Crystal record: Mn2NiS2Se (P3m1)

The starting structure is that of MnS (R-3m), with 1/3 of the Mn replaced by Ni and 1/3 of the S replaced by Se in one ordered arrangement.

PBEsol: plane-wave DFT (Quantum ESPRESSO), gave the structure
PET-OMat-S: machine-learned potential, relaxed for itself

Computing times, on virtual CPUs of a shared server
Method | k-points | One run
PBEsol (Quantum ESPRESSO) | 13×13×5 | 4.4 min on 8 CPUs
PET-OMat-S | n/a | under 1 s on 1 CPU
One run is the wall time to compute the 6-atom cell from scratch, at fixed geometry with those k-points, plus any analysis of its bands, orbitals and charges, which differs between methods.

The formation energy's elemental references include antiferromagnetic fcc Mn and the S8 molecule. The spins were started parallel, and another order may lie lower.

Formation energy (eV/atom): PET-OMat-S gives −0.384
Volume per atom (Å³): PET-OMat-S gives 15.52
Bulk modulus (GPa): PET-OMat-S gives 58

At 0 K, PET-OMat-S finds no imaginary vibration in a supercell of 24 atoms.

The crystal is trigonal (P3m1). Its primitive cell in fractional coordinates:
a, b, c = 3.492, 3.492, 8.559 Å; α, β, γ = 90°, 90°, 60°
S 0.6667 0.6667 0.1762
S 0.3333 0.3333 0.8389
Mn 0 0 0.0154
Mn 0.6667 0.6667 0.677
Ni 0.3333 0.3333 0.2992
Se 0 0 0.4933